Cr8Ni (I4/mmm)

This crystal was derived from V8Ni (I4/mmm) by replacing V by Cr.

Method
Structure relaxed by r2SCAN in our DFT code. Also run on that structure: the hybrid HSE06 (our DFT code). Relaxed separately: PBEsol (our DFT code).

Computing times, on virtual CPUs of a shared AMD EPYC server
Method | k-points | One run
r2SCAN (our DFT code) | 11×11×11 | 1.7 min on 1 CPU
r2SCAN (GPAW) | 11×11×11 | not given
PBEsol (our DFT code) | 11×11×11 | 52 s on 1 CPU
r2SCAN+rVV10 (our DFT code) | 11×11×11 | 72 s on 1 CPU
HSE06 (our DFT code) | 10×10×10 | 53 s on 16 CPUs
One run is the wall time to compute the 9-atom cell from scratch, at fixed geometry with those k-points, plus any analysis of its bands, orbitals and charges, which differs between methods.

The properties listed below are for a state with no moment on Cr or Ni. HSE06 tends to make a metal's bands too wide and its moments too large, so a GGA is often nearer to measurement. The density of states is a broadened average over interpolated bands, and can be 20% or more from the value at the Fermi level itself.

Structure
The crystal is tetragonal (I4/mmm). Its primitive cell in JSON:
{"lattice_angstrom": [[0.0, 0.0, -2.8528], [4.2216, -4.2216, -1.4264], [-4.2216, -4.2216, 1.4264]], "species": ["Cr", "Cr", "Cr", "Cr", "Cr", "Cr", "Cr", "Cr", "Ni"], "fractional": [[0.6706, 0.0, 0.3412], [0.3294, 0.0, 0.6588], [0.3294, 0.3412, 0.0], [0.6706, 0.6588, 0.0], [0.6685, 0.3315, 0.6685], [0.3315, 0.6685, 0.3315], [0.0, 0.6685, 0.6685], [0.0, 0.3315, 0.3315], [0.0, 0.0, 0.0]]}

Stability
At 0 K, PBEsol finds no imaginary vibration at the zone centre. In r2SCAN it is unstable against its elements.

Properties
Property | Method and value
Formation energy (eV/atom) | r2SCAN gives 0.338, PBEsol gives 0.096
Volume per atom (Å³) | r2SCAN gives 11.30, PBEsol gives 11.13
Bulk modulus (GPa) | PBEsol gives 270
Density of states at E_F (states/eV per atom) | r2SCAN gives 1.10, HSE06 gives 0.68, PBEsol gives 1.23
Shear modulus (GPa) | PBEsol gives 78
Debye temperature from elasticity (K) | PBEsol gives 475

It has no band gap in r2SCAN, and the states at the Fermi level are mainly Cr d. It has none in HSE06 either. The machine-learned potential MACE-MPA-0 disagrees on the bulk modulus, giving 170 GPa.